Relaxed structures: Cd7ZnSeTe7

In Cd7ZnSeTe7, every Zn atom was replaced by Be, Mg or Hg. Each began in the structure of Cd7ZnSeTe7, and the atoms and the lattice relaxed within its symmetry.

Cd7BeSeTe7 (R3m), relaxed in PBEsol (VASP):
{"group": "R3m", "cell": {"a": 4.477, "c": 88.32}, "sites": [["Be", "3a", 0, 0, 0.5017], ["Cd", "3a", 0, 0, 0.1294], ["Cd", "3a", 0, 0, 0.2458], ["Cd", "3a", 0, 0, 0.376], ["Cd", "3a", 0, 0, 0.6226], ["Cd", "3a", 0, 0, 0.7526], ["Cd", "3a", 0, 0, 0.874], ["Cd", "3a", 0, 0, 0.9993], ["Se", "3a", 0, 0, 0.9038], ["Te", "3a", 0, 0, 0.0309], ["Te", "3a", 0, 0, 0.1612], ["Te", "3a", 0, 0, 0.2776], ["Te", "3a", 0, 0, 0.4076], ["Te", "3a", 0, 0, 0.5291], ["Te", "3a", 0, 0, 0.6542], ["Te", "3a", 0, 0, 0.7843]]}

Cd7MgSeTe7 (R3m), relaxed in PBEsol (VASP):
{"group": "R3m", "cell": {"a": 4.554, "c": 89.11}, "sites": [["Cd", "3a", 0, 0, 0.1263], ["Cd", "3a", 0, 0, 0.2477], ["Cd", "3a", 0, 0, 0.3748], ["Cd", "3a", 0, 0, 0.6234], ["Cd", "3a", 0, 0, 0.7505], ["Cd", "3a", 0, 0, 0.8768], ["Cd", "3a", 0, 0, 0.9991], ["Mg", "3a", 0, 0, 0.5013], ["Se", "3a", 0, 0, 0.9064], ["Te", "3a", 0, 0, 0.0306], ["Te", "3a", 0, 0, 0.1578], ["Te", "3a", 0, 0, 0.2793], ["Te", "3a", 0, 0, 0.4063], ["Te", "3a", 0, 0, 0.5326], ["Te", "3a", 0, 0, 0.655], ["Te", "3a", 0, 0, 0.782]]}

Cd7HgSeTe7 (R3m), relaxed in PBEsol (VASP):
{"group": "R3m", "cell": {"a": 4.561, "c": 89.237}, "sites": [["Cd", "3a", 0, 0, 0.1258], ["Cd", "3a", 0, 0, 0.2479], ["Cd", "3a", 0, 0, 0.3747], ["Cd", "3a", 0, 0, 0.6236], ["Cd", "3a", 0, 0, 0.7503], ["Cd", "3a", 0, 0, 0.8771], ["Cd", "3a", 0, 0, 0.9991], ["Hg", "3a", 0, 0, 0.5015], ["Se", "3a", 0, 0, 0.9067], ["Te", "3a", 0, 0, 0.0306], ["Te", "3a", 0, 0, 0.1573], ["Te", "3a", 0, 0, 0.2795], ["Te", "3a", 0, 0, 0.4062], ["Te", "3a", 0, 0, 0.533], ["Te", "3a", 0, 0, 0.655], ["Te", "3a", 0, 0, 0.7817]]}
